Computed properties of Pd5Cu2 (C2/m)

The starting structure is that of Pd (Fm-3m), with 2/7 of the Pd replaced by Cu in one ordered arrangement.

Method
PBE: plane-wave DFT (VASP), gave the structure
PET-OMat-S: machine-learned potential, relaxed for itself

Computing times, on virtual CPUs of a shared server
Method | k-points | One run
PBE (VASP) | 14×14×6 | 3.5 min on 6 CPUs
PET-OMat-S | n/a | under 1 s on 1 CPU
One run is the wall time to compute the 7-atom cell from scratch, at fixed geometry with those k-points, plus any analysis of its bands, orbitals and charges, which differs between methods.

The density of states is a broadened average over interpolated bands, and can be 20% or more from the value at the Fermi level itself.

Properties
Formation energy (eV/atom): PBE gives −0.056, PET-OMat-S gives −0.067
Volume per atom (Å³): PBE gives 14.46, PET-OMat-S gives 14.41
Bulk modulus (GPa): PET-OMat-S gives 154
Density of states at E_F (states/eV per atom): PBE gives 1.25

It has no band gap in PBE, and the states at the Fermi level are mainly Pd d. Local-orbital LDA in the program SIESTA disagrees on the volume per atom, giving 13.25 Å³.

Stability
At 0 K, PET-OMat-S finds no imaginary vibration in a supercell of 14 atoms.

Structure
The crystal is monoclinic, C2/m (No. 12), with a = 11.756 Å, b = 2.761 Å, c = 6.703 Å, β = 111.5°. Its sites are Cu 4i (0.7137, 0, 0.138); Pd 4i (0.4203, 0, 0.279), 4i (0.1436, 0, 0.421), 2a (0, 0, 0).